Crystal record: Sn3MoSe8 (P-6m2)

Sn3MoSe8 was built from W3MoSe8 (P-6m2; itself made from WSe2 by substitution) by replacing W by Sn.

How was it computed?
We optimised the atoms and lattice with plane-wave rVV10 in our DFT code, keeping the symmetry. We then ran LAK (VASP) on the result.

Computing times, on virtual CPUs of a shared Intel Xeon (Granite Rapids) server
Method | k-points | One run
rVV10 (our DFT code) | 11×11×1 | 2.3 min on 1 CPU
LAK (VASP) | 11×11×1 | not given
HSE06 (VASP) | 6×6×1 | not given
One run is the wall time to compute the 12-atom cell from scratch, at fixed geometry with those k-points, plus any analysis of its bands, orbitals and charges, which differs between methods.

The density of states is a broadened average over interpolated bands, and can be 20% or more from the value at the Fermi level itself. The geometry comes from the rVV10 functional, which tends to make lattice constants too large, by up to about 3%.

Where are the atoms?
Hexagonal, P-6m2 (No. 187), with a = 3.759 Å, c = 24.404 Å
Se 2h (1/3, 2/3, 0.4361), 2i (2/3, 1/3, 0.3210), 2i (2/3, 1/3, 0.1752), 2h (1/3, 2/3, 0.0730)
Mo 1f (2/3, 1/3, 1/2)
Sn 2h (1/3, 2/3, 0.2486), 1e (2/3, 1/3, 0)

What does the calculation predict?
Formation energy (eV/atom): rVV10 gives −0.135
Volume per atom (Å³): rVV10 gives 24.89
Density of states within 0.4 eV of E_F (states/eV per atom): rVV10 gives 0.49, LAK gives 0.35

It has no band gap in rVV10, and the states at the Fermi level are mainly Se p.